Computed properties of VTaMnGe (F-43m)

VTaMnGe was derived from VCrMnGe (F-43m) by replacing Cr by Ta.

r2SCAN: meta-GGA DFT (VASP), gave the structure
PBEsol: plane-wave DFT (GPAW), relaxed for itself
MACE-MPA-0: machine-learned potential, relaxed for itself
SCAN: meta-GGA DFT (VASP), relaxed for itself

Computing times, on virtual CPUs of a shared Intel Xeon server
Method | k-points | One run
r2SCAN (VASP) | 11×11×11 | not given
r2SCAN (GPAW) | 11×11×11 | 1.9 min on 2 CPUs
PBEsol (GPAW) | 11×11×11 | 42 s on 2 CPUs
SCAN (VASP) | 11×11×11 | not given
RPA@PBEsol (VASP) | n/a | not given
MACE-MPA-0 | n/a | under 1 s on 1 CPU
PBEsol+DMFT (w2dynamics) | 18×18×18 | not given
One run is the wall time to compute the 4-atom cell from scratch, at fixed geometry with those k-points, plus any analysis of its bands, orbitals and charges, which differs between methods. The RPA's time for a cell covers about twenty starts of its program, on the primitive cell and several k-meshes, which count as one run. DMFT's k-points and times are for primitive cells, which can have fewer atoms, and one run covers its bands and all the iterations of its loop.

A machine-learned potential finds that this structure, once disturbed, distorts and gains at least 120 meV per atom. The properties listed below are for a state with no moment on Mn. Bulk VTaMnGe was computed without spin, since parallel spins gain little or nothing in it. At its relaxed geometry under PBEsol, an antiparallel start keeps its moments and ends about 15 meV per magnetic atom lower, which may be the k-mesh's error, so whether it is magnetic is left open. The formation energy's elemental references include antiferromagnetic fcc Mn. The Fermi velocity is from interpolated bands, which at times puts it 10 to 20% too low. The density of states is a broadened average over interpolated bands, and can be 20% or more from the value at the Fermi level itself. A review of the runs doubts the density of states, mean Fermi velocity, formation energy and volume per atom from r2SCAN (VASP) and SCAN (VASP), as a missing or small moment may come from starting with too little spin, or none.

Property | r2SCAN | PBEsol | MACE-MPA-0 | SCAN
Formation energy (eV/atom) | 0.182 | 0.041 | 0.052 | 0.098
Volume per atom (Å³) | 13.90 | 13.75 | 14.27 | 13.68
Density of states at E_F (states/eV per atom) | 1.20 | 1.24 | n/a | 1.18
Highest phonon at Γ (cm⁻¹) | n/a | n/a | 225 | n/a
Mean Fermi velocity (10⁵ m/s) | 2.5 | 2.5 | n/a | 2.6

It has no band gap in r2SCAN, and the states at the Fermi level are mainly Mn d and Ta d. Dynamical mean-field theory (PBEsol+DMFT in w2dynamics; U = 6 eV and J = 0.76 eV on Mn d; U = 4.9 eV and J = 0.64 eV on V d) describes the paramagnet at 600 K. Such results depend on U and J. The paramagnet is a metal whose quasiparticles are damped, so its mass enhancement is rough. It has a mass enhancement of 1.8 and unscreened d moments of up to 1.3 μB.

At 0 K, SOGGA in the program VASP finds it unstable against strain. In r2SCAN it is unstable against its elements. The RPA's numerical error is about 5 meV per atom in a crystal with a clear gap and 15 in one without (40 in a magnetic metal), or at times three times that, so it doesn't resolve smaller differences. Its formation energies count from magnetic elements whose own energies can be 0.1 to 0.2 eV per atom off. In RPA@PBEsol (VASP), at the r2SCAN geometry and so with some strain energy, this crystal's formation energy from the elements is 0.028 eV/atom.

data_VTaMnGe
_symmetry_space_group_name_H-M 'F-43m'
_symmetry_Int_Tables_number 216
_cell_length_a 6.059
_cell_length_b 6.059
_cell_length_c 6.059
_cell_angle_alpha 90
_cell_angle_beta 90
_cell_angle_gamma 90
loop_
_atom_site_label
_atom_site_fract_x
_atom_site_fract_y
_atom_site_fract_z
V1 0 0 0
Ta1 0.25 0.25 0.25
Mn1 0.25 0.25 0.75
Ge1 0 0 0.5